Relaxed structures: CuAl5

Films of CuAl5 with (110) faces were cut to different thicknesses. Each has the bulk's composition, and bare surfaces. Indices refer to the conventional cell of the ordered crystal (Pmmm). On the cubic axes of the simpler crystal in which Al and Cu aren't told apart, (110) is of the type {111}. The in-plane lattice was held at the bulk's, and all atoms relaxed.

CuAl5 (Pmmm), relaxed in r2SCAN:
{"group": "Pmmm", "cell": {"a": 2.75, "b": 3.883, "c": 8.497}, "sites": [["Al", "1a", 0, 0, 0], ["Al", "2q", 0, 0, 0.3445], ["Al", "2t", 0.5, 0.5, 0.1744], ["Cu", "1h", 0.5, 0.5, 0.5]]}

CuAl5 (Pmmm), relaxed in PBEsol:
{"group": "Pmmm", "cell": {"a": 2.752, "b": 3.89, "c": 8.538}, "sites": [["Al", "1a", 0, 0, 0], ["Al", "2q", 0, 0, 0.3457], ["Al", "2t", 0.5, 0.5, 0.1757], ["Cu", "1h", 0.5, 0.5, 0.5]]}

The (110) surface of CuAl5 (Pmmm), 4.5 Å film, relaxed in r2SCAN:
12
Lattice="8.4976 0 0 0 4.7576 0 0 0 15.2468" pbc="T T F"
Al 1.465 0.828 6.415
Al 7.032 0.828 6.415
Al 0 3.241 6.442
Al 2.897 3.182 6.455
Al 5.6 3.182 6.455
Cu 4.249 0.794 6.61
Cu 4.249 3.961 8.637
Al 0 1.514 8.805
Al 2.897 1.573 8.791
Al 5.6 1.573 8.791
Al 1.465 3.926 8.831
Al 7.032 3.926 8.831

The (110) surface of CuAl5 (Pmmm), 4.5 Å film, relaxed in PBEsol:
12
Lattice="8.5384 0 0 0 4.7655 0 0 0 15.2468" pbc="T T F"
Al 1.48 0.828 6.414
Al 7.058 0.828 6.414
Al 0 3.24 6.439
Al 2.925 3.194 6.452
Al 5.613 3.194 6.452
Cu 4.269 0.797 6.616
Cu 4.269 3.966 8.63
Al 0 1.522 8.808
Al 2.925 1.568 8.795
Al 5.613 1.568 8.795
Al 1.48 3.934 8.833
Al 7.058 3.934 8.833

The (110) surface of CuAl5 (Pmmm), 6.7 Å film, relaxed in r2SCAN:
18
Lattice="8.4976 0 0 0 4.7576 0 0 0 17.4936" pbc="T T F"
Al 1.501 0.852 6.45
Al 6.996 0.852 6.45
Al 0 3.237 6.477
Al 2.917 3.223 6.487
Al 5.581 3.223 6.487
Cu 4.249 0.797 6.644
Al 0 1.584 8.747
Al 2.904 1.584 8.747
Al 5.594 1.584 8.747
Al 1.491 3.963 8.747
Cu 4.249 3.963 8.747
Al 7.006 3.963 8.747
Cu 4.249 2.37 10.85
Al 1.501 2.316 11.044
Al 6.996 2.316 11.044
Al 0 4.688 11.017
Al 2.917 4.702 11.007
Al 5.581 4.702 11.007

The (110) surface of CuAl5 (Pmmm), 6.7 Å film, relaxed in PBEsol:
18
Lattice="8.5384 0 0 0 4.7655 0 0 0 17.4936" pbc="T T F"
Al 1.525 0.846 6.433
Al 7.013 0.846 6.433
Al 0 3.233 6.458
Al 2.94 3.229 6.478
Al 5.599 3.229 6.478
Cu 4.269 0.797 6.657
Al 0 1.587 8.747
Al 2.929 1.587 8.747
Al 5.609 1.587 8.747
Al 1.511 3.969 8.747
Cu 4.269 3.969 8.747
Al 7.027 3.969 8.747
Cu 4.269 2.376 10.837
Al 0 4.705 11.036
Al 2.94 4.709 11.015
Al 5.599 4.709 11.015
Al 1.525 2.327 11.061
Al 7.013 2.327 11.061

The (110) surface of CuAl5 (Pmmm), 9.0 Å film, relaxed in r2SCAN:
24
Lattice="8.4976 0 0 0 4.7576 0 0 0 19.7405" pbc="T T F"
Al 1.517 0.868 6.487
Al 6.98 0.868 6.487
Al 2.919 3.23 6.523
Al 5.579 3.23 6.523
Al 0 3.257 6.514
Cu 4.249 0.761 6.711
Al 0 1.597 8.743
Al 2.917 1.616 8.768
Al 5.581 1.616 8.768
Al 1.483 3.985 8.759
Cu 4.249 3.971 8.822
Al 7.015 3.985 8.759
Cu 4.249 2.368 10.919
Al 1.483 2.354 10.981
Al 7.015 2.354 10.981
Al 0 4.741 10.998
Al 2.917 4.722 10.972
Al 5.581 4.722 10.972
Cu 4.249 0.82 13.029
Al 0 3.082 13.227
Al 2.919 3.109 13.217
Al 5.579 3.109 13.217
Al 1.517 0.713 13.253
Al 6.98 0.713 13.253

The (110) surface of CuAl5 (Pmmm), 9.0 Å film, relaxed in PBEsol:
24
Lattice="8.5384 0 0 0 4.7655 0 0 0 19.7405" pbc="T T F"
Al 1.537 0.875 6.478
Al 7.002 0.875 6.478
Al 2.943 3.246 6.525
Al 5.596 3.246 6.525
Al 0 3.265 6.491
Cu 4.269 0.765 6.732
Al 0 1.601 8.735
Al 2.936 1.622 8.769
Al 5.603 1.622 8.769
Al 1.487 3.992 8.754
Cu 4.269 3.973 8.83
Al 7.051 3.992 8.754
Cu 4.269 2.376 10.91
Al 1.487 2.357 10.986
Al 7.051 2.357 10.986
Al 0 4.748 11.006
Al 2.936 4.727 10.972
Al 5.603 4.727 10.972
Cu 4.269 0.819 13.008
Al 0 3.084 13.249
Al 2.943 3.103 13.216
Al 5.596 3.103 13.216
Al 1.537 0.708 13.263
Al 7.002 0.708 13.263

The (110) surface of CuAl5 (Pmmm), 11.2 Å film, relaxed in r2SCAN:
30
Lattice="8.4976 0 0 0 4.7576 0 0 0 21.9873" pbc="T T F"
Al 1.486 0.849 6.393
Al 7.011 0.849 6.393
Al 0 3.238 6.351
Al 2.912 3.216 6.499
Al 5.586 3.216 6.499
Cu 4.249 0.763 6.714
Al 0 1.609 8.681
Al 1.451 3.994 8.708
Al 7.047 3.994 8.708
Al 2.895 1.629 8.769
Al 5.603 1.629 8.769
Cu 4.249 3.981 8.862
Al 1.438 2.376 10.994
Cu 4.249 2.376 10.994
Al 7.06 2.376 10.994
Al 0 4.755 10.994
Al 2.896 4.755 10.994
Al 5.601 4.755 10.994
Cu 4.249 0.771 13.125
Al 2.895 3.123 13.219
Al 5.603 3.123 13.219
Al 1.451 0.758 13.279
Al 7.047 0.758 13.279
Al 0 3.143 13.307
Cu 4.249 3.989 15.273
Al 2.912 1.536 15.488
Al 5.586 1.536 15.488
Al 0 1.514 15.636
Al 1.486 3.902 15.594
Al 7.011 3.902 15.594

The (110) surface of CuAl5 (Pmmm), 11.2 Å film, relaxed in PBEsol:
30
Lattice="8.5384 0 0 0 4.7655 0 0 0 21.9873" pbc="T T F"
Al 0 3.239 6.321
Al 1.504 0.851 6.376
Al 7.034 0.851 6.376
Al 2.936 3.229 6.499
Al 5.602 3.229 6.499
Cu 4.269 0.767 6.737
Al 0 1.611 8.668
Al 1.46 4.001 8.702
Al 7.079 4.001 8.702
Al 2.918 1.636 8.772
Al 5.621 1.636 8.772
Cu 4.269 3.988 8.873
Al 1.445 2.38 10.994
Cu 4.269 2.38 10.994
Al 7.093 2.38 10.994
Al 0 4.763 10.994
Al 2.917 4.763 10.994
Al 5.621 4.763 10.994
Cu 4.269 0.772 13.114
Al 2.918 3.123 13.215
Al 5.621 3.123 13.215
Al 1.46 0.758 13.285
Al 7.079 0.758 13.285
Al 0 3.148 13.32
Cu 4.269 3.993 15.25
Al 2.936 1.53 15.488
Al 5.602 1.53 15.488
Al 1.504 3.909 15.611
Al 7.034 3.909 15.611
Al 0 1.521 15.667
